Computed properties of In3Au6BiSb2 (P1)

In3Au6BiSb2 was built from InAu2Sb (Pm) by replacing 33.3% of the Sb by Bi in an ordered pattern.

How was it computed?
We optimised the atoms and lattice with plane-wave r2SCAN in our DFT code. For comparison we relaxed it with the hybrid HSE06 (our DFT code) and PBEsol (our DFT code).

Computing times, on virtual CPUs of a shared AMD EPYC server
Method | k-points | One run
r2SCAN (our DFT code) | 6×5×4 | 3.1 min on 2 CPUs
PBEsol (our DFT code) | 6×5×4 | 2.8 min on 1 CPU
mBEEF (VASP) | 6×5×4 | not given
r2SCAN (our DFT code, second run) | 6×5×4 | 86 s on 2 CPUs
HISS+SOC (our DFT code) | 6×5×4 | 13 min on 16 CPUs
HSE06 (our DFT code) | 6×5×4 | 4.3 min on 8 CPUs
One run is the wall time to compute the 12-atom cell from scratch, at fixed geometry with those k-points, plus any analysis of its bands, orbitals and charges, which differs between methods.

HSE06 tends to make a metal's bands too wide and its moments too large, so a GGA is often nearer to measurement. The density of states is a broadened average over interpolated bands, and can be 20% or more from the value at the Fermi level itself. The k-mesh alone can make changes of about 3% in the density of states, so its trend here is hardly resolved.

Where are the atoms?
The crystal is triclinic (P1). Its primitive cell in POSCAR format:
In3Au6BiSb2
1.0
3.8666 4.2103 -0.0384
-3.8766 1.4358 5.4682
3.8868 -2.7992 5.5143
In Bi Sb Au
3 1 2 6
Direct
0.9258 0.7024 0.7776
0.2644 0.3715 0.1104
0.5886 0.0353 0.4422
0.4803 0.942 0.9593
0.8299 0.6242 0.2893
0.1444 0.2701 0.6314
0.9955 0.005 0.0012
0.3347 0.655 0.34
0.6671 0.3358 0.6565
0.4066 0.6393 0.7355
0.7483 0.3227 0.0768
0.0745 0.9844 0.4075

What is known of its stability?
At 0 K, r2SCAN finds no imaginary vibration at the zone centre.

What does the calculation predict?
Method | Formation energy (eV/atom) | Volume per atom (Å³) | Density of states within 0.4 eV of E_F (states/eV per atom)
r2SCAN | −0.121 | 22.42 | 0.37
HSE06 | −0.101 | 22.32 | 0.32
PBEsol | −0.128 | 21.71 | 0.38

It has no band gap in r2SCAN. It has none in HISS+SOC or HSE06 either. The machine-learned potential PET-OMAD-S has no result, as it relaxes the crystal to another structure.